Relaxed structures: Li2TaNb5O16

In Li2TaNb5O16, every Li atom was replaced by Na, K or Ag. Each began in the structure of Li2TaNb5O16, and the atoms and the lattice relaxed within its symmetry.

Li2TaNb5O16 (P1), relaxed in vdW-DF2 (VASP):
24
Lattice="4.835 -5.9874 -0.0099 4.7877 5.9484 -0.0062 -0.0904 0.002 5.1315" pbc="T T T"
O 1.405 -0.588 0.314
O 6.079 -0.799 0.419
O 5.948 2.101 0.355
O 5.932 -3.651 0.507
Nb 4.775 -1.988 1.292
Ta 7.292 1.013 1.285
Nb 2.254 1.083 1.262
Li 4.771 4.096 1.286
O 3.68 -3.649 2.022
O 3.524 -0.794 2.147
O 8.175 -0.609 2.246
O 3.625 2.127 2.173
O 5.908 -2.145 2.944
O 1.358 0.577 2.874
O 6.009 0.766 2.954
O 5.853 3.617 3.075
Li 4.754 -4.161 3.833
Nb 2.223 -1.074 3.837
Nb 4.743 1.943 3.839
Nb 7.284 -1.118 3.87
O 3.612 3.612 4.608
O 3.59 -2.124 4.748
O 3.464 0.775 4.707
O 8.13 0.548 4.787

Na2TaNb5O16 (P1), relaxed in PBEsol (VASP):
24
Lattice="4.8398 -5.9009 -0.0244 4.7949 5.8645 -0.0309 -0.1113 -0.0026 5.1496" pbc="T T T"
O 1.509 -0.482 0.205
O 5.885 2.027 0.347
O 6.055 -0.802 0.42
O 6.015 -3.553 0.642
Nb 2.349 1.049 1.224
Nb 4.774 -1.974 1.275
Ta 7.195 0.981 1.288
Na 4.775 4.078 1.264
O 3.598 -3.558 1.865
O 3.54 -0.802 2.122
O 3.687 2.038 2.161
O 8.071 -0.513 2.321
O 1.455 0.47 2.776
O 5.834 -2.067 2.937
O 5.978 0.766 2.96
O 5.928 3.519 3.215
Na 4.749 -4.119 3.83
Nb 2.308 -1.046 3.809
Nb 4.735 1.926 3.834
Nb 7.18 -1.087 3.881
O 3.517 3.512 4.451
O 3.646 -2.047 4.739
O 3.473 0.777 4.689
O 8.023 0.437 4.877

K2TaNb5O16 (P1), relaxed in PBEsol (VASP):
24
Lattice="4.9748 -6.0417 -0.0396 4.9016 5.9824 -0.0592 -0.1363 -0.0081 5.2723" pbc="T T T"
O 1.639 -0.326 0.032
O 6.002 1.986 0.311
O 6.152 -0.89 0.422
O 6.241 -3.616 0.785
Nb 2.476 1.095 1.2
Nb 4.89 -2.043 1.29
Ta 7.287 0.995 1.316
K 4.881 4.327 1.27
O 3.62 -3.637 1.746
O 3.681 -0.903 2.168
O 3.8 2.01 2.193
O 8.144 -0.398 2.508
O 1.594 0.322 2.661
O 5.937 -2.072 2.984
O 6.057 0.84 2.991
O 6.121 3.565 3.416
K 4.865 -4.394 3.902
Nb 2.438 -1.086 3.86
Nb 4.836 1.97 3.896
Nb 7.269 -1.161 3.984
O 3.505 3.55 4.389
O 3.591 0.843 4.774
O 3.743 -2.038 4.853
O 8.112 0.252 5.13

Ag2TaNb5O16 (P1), relaxed in PBEsol (our DFT code):
24
Lattice="4.8521 -5.9684 0.0232 4.7986 5.9247 0.0205 -0.0589 -0.0006 5.1682" pbc="T T T"
O 1.515 -0.501 0.293
O 5.892 1.972 0.385
O 6.082 -0.833 0.468
O 6.062 -3.592 0.771
Nb 4.793 -2.001 1.326
Nb 2.363 1.047 1.283
Ta 7.224 0.97 1.337
Ag 4.792 4.056 1.32
O 3.589 -3.598 1.838
O 3.567 -0.831 2.187
O 3.719 1.999 2.221
O 8.105 -0.53 2.348
O 1.49 0.486 2.87
O 5.873 -2.034 2.991
O 6.023 0.791 3.01
O 5.998 3.553 3.355
Ag 4.804 -4.095 3.894
Nb 7.233 -1.093 3.941
Nb 2.35 -1.037 3.879
Nb 4.783 1.948 3.897
O 3.539 3.546 4.441
O 3.708 -2.004 4.814
O 3.517 0.801 4.76
O 8.083 0.448 4.914

Ag2TaNb5O16 (P1), relaxed in vdW-DF2 (VASP):
24
Lattice="5.0107 -6.1826 0.0066 4.9381 6.1231 -0.0011 -0.0818 -0.0028 5.3095" pbc="T T T"
O 1.623 -0.475 0.226
O 6.088 2.047 0.36
O 6.228 -0.914 0.463
O 6.262 -3.734 0.774
Nb 4.939 -2.083 1.346
Nb 2.454 1.127 1.289
Ag 4.927 4.327 1.339
Ta 7.416 1.028 1.36
O 3.689 -3.74 1.871
O 3.719 -0.915 2.239
O 3.81 2.092 2.265
O 8.271 -0.521 2.45
O 1.592 0.451 2.867
O 6.053 -2.141 3.058
O 6.15 0.861 3.06
O 6.176 3.679 3.428
Ag 4.945 -4.388 3.98
Nb 7.417 -1.19 4.041
Nb 2.436 -1.114 3.964
Nb 4.915 2.014 3.982
O 3.617 3.669 4.539
O 3.791 -2.099 4.937
O 3.64 0.866 4.863
O 8.246 0.405 5.079
